Relaxed structures: CsV2S2O

In CsV2S2O, one V atom in 8 was replaced by Mn or Fe. All runs used one cell of 24 atoms, in which the atoms and the lattice relaxed.

Mn substituting for V in CsV2S2O (P4/mmm), 1 in 8, spin-polarized, relaxed in r2SCAN:
{"group": "Fmmm", "cell": {"a": 7.959, "b": 7.964, "c": 30.364}, "sites": [["Cs", "16n", 0.2487, 0, 0.3749], ["Mn", "4b", 0, 0, 0.5], ["O", "8d", 0.25, 0, 0.25], ["O", "8g", 0.2425, 0, 0], ["S", "16m", 0, 0.2419, 0.0527], ["S", "16m", 0, 0.2498, 0.198], ["V", "4a", 0, 0, 0], ["V", "8e", 0.25, 0.25, 0], ["V", "8f", 0.25, 0.25, 0.25], ["V", "8i", 0, 0, 0.25]]}

Mn substituting for V in CsV2S2O (P4/mmm), 1 in 8, spin-polarized, relaxed in PBEsol:
{"group": "Fmmm", "cell": {"a": 7.782, "b": 7.798, "c": 29.645}, "sites": [["Cs", "16n", 0.2485, 0, 0.3751], ["Mn", "4b", 0, 0, 0.5], ["O", "8d", 0.25, 0, 0.25], ["O", "8g", 0.2499, 0, 0], ["S", "16m", 0, 0.241, 0.053], ["S", "16m", 0, 0.2497, 0.1978], ["V", "4a", 0, 0, 0], ["V", "8e", 0.25, 0.25, 0], ["V", "8f", 0.25, 0.25, 0.25], ["V", "8i", 0, 0, 0.25]]}

Fe substituting for V in CsV2S2O (P4/mmm), 1 in 8, spin-polarized, relaxed in r2SCAN:
{"group": "Fmmm", "cell": {"a": 7.91, "b": 7.955, "c": 30.365}, "sites": [["Cs", "16n", 0.2483, 0, 0.3751], ["Fe", "4b", 0, 0, 0.5], ["O", "8d", 0.25, 0, 0.25], ["O", "8g", 0.2457, 0, 0], ["S", "16m", 0, 0.2429, 0.0523], ["S", "16m", 0, 0.2497, 0.1979], ["V", "4a", 0, 0, 0], ["V", "8e", 0.25, 0.25, 0], ["V", "8f", 0.25, 0.25, 0.25], ["V", "8i", 0, 0, 0.25]]}

Fe substituting for V in CsV2S2O (P4/mmm), 1 in 8, spin-polarized, relaxed in PBEsol:
{"group": "Fmmm", "cell": {"a": 7.761, "b": 7.777, "c": 29.62}, "sites": [["Cs", "16n", 0.2484, 0, 0.3757], ["Fe", "4b", 0, 0, 0.5], ["O", "8d", 0.25, 0, 0.25], ["O", "8g", 0.2465, 0, 0], ["S", "16m", 0, 0.2439, 0.0527], ["S", "16m", 0, 0.2497, 0.1976], ["V", "4a", 0, 0, 0], ["V", "8e", 0.25, 0.25, 0], ["V", "8f", 0.25, 0.25, 0.25], ["V", "8i", 0, 0, 0.25]]}
